Relaxed structures: SiGe

Biaxial strain was applied to SiGe in the (0001) plane. Positive strain is tensile. The atoms and the rest of the lattice relaxed, so that the only stress is the imposed one.

SiGe (P63mc), +1.5% biaxial strain in the (0001) plane, relaxed in r2SCAN (GPAW):
{"group": "P6_3mc", "cell": {"a": 3.972, "c": 6.443}, "sites": [["Ge", "2b", "1/3", "2/3", 0.9994], ["Si", "2b", "1/3", "2/3", 0.3756]]}

SiGe (P63mc), +3% biaxial strain in the (0001) plane, relaxed in r2SCAN (GPAW):
{"group": "P6_3mc", "cell": {"a": 4.031, "c": 6.422}, "sites": [["Ge", "2b", "1/3", "2/3", 0.9984], ["Si", "2b", "1/3", "2/3", 0.3766]]}

SiGe (P63mc), +4.5% biaxial strain in the (0001) plane, relaxed in r2SCAN (GPAW) (doubtful):
{"group": "P6_3mc", "cell": {"a": 4.09, "c": 6.4}, "sites": [["Ge", "2b", "1/3", "2/3", 0.9975], ["Si", "2b", "1/3", "2/3", 0.3775]]}

SiGe (P63mc), +4.5% biaxial strain in the (0001) plane, other dimensions held, relaxed in r2SCAN (GPAW):
{"group": "P6_3mc", "cell": {"a": 4.09, "c": 6.467}, "sites": [["Ge", "2b", "1/3", "2/3", 0.9982], ["Si", "2b", "1/3", "2/3", 0.3768]]}
